Relaxed structures: InGaAsSb

The amount of Sn in InGaAsSb was varied, by putting it in place of one In atom in cells of 36 and 16 atoms. In each cell the atoms and the lattice relaxed.

Sn substituting for In in InGaAsSb (P3m1), 11.1% Sn, relaxed in PBE (VASP):
{"group": "R3m", "cell": {"a": 13.199, "c": 21.526}, "sites": [["As", "9b", 0.1086, 0.5543, 0.7878], ["As", "9b", 0.1108, 0.2216, 0.4541], ["As", "9b", 0.1109, 0.2218, 0.7875], ["Ga", "9b", 0.109, 0.5545, 0.004], ["Ga", "9b", 0.1108, 0.2217, 0.0039], ["Ga", "9b", 0.1109, 0.2218, 0.6709], ["In", "3a", 0, 0, 0.496], ["In", "3a", 0, 0, 0.8285], ["In", "18c", 0.0023, 0.3351, 0.496], ["Sb", "3a", 0, 0, 0.2966], ["Sb", "3a", 0, 0, 0.6293], ["Sb", "3a", 0, 0, 0.9625], ["Sb", "18c", 0.0007, 0.3335, 0.6295], ["Sn", "3a", 0, 0, 0.1609]]}

Sn substituting for In in InGaAsSb (P3m1), 25% Sn, relaxed in PBE (VASP):
16
Lattice="-4.4198 0.0115 -7.1818 4.4198 0.0115 -7.1818 4.4198 -7.6264 0.0121" pbc="T T T"
As 2.161 -6.323 -11.763
As 0 -2.563 -11.759
Sn 4.42 -7.596 -10.887
In 2.217 -3.79 -10.851
Sb 2.212 -3.791 -7.978
Sb 0 0.003 -7.95
Ga 2.211 -6.331 -7.096
Ga 6.629 -6.331 -7.096
Ga 0 -2.549 -7.079
Ga 4.42 -2.532 -7.086
As 2.259 -6.334 -4.581
As 0 -2.547 -4.568
In 2.203 -3.801 -3.669
In 0 -0.013 -3.674
Sb 4.42 -7.623 -0.782
Sb 2.208 -3.802 -0.796
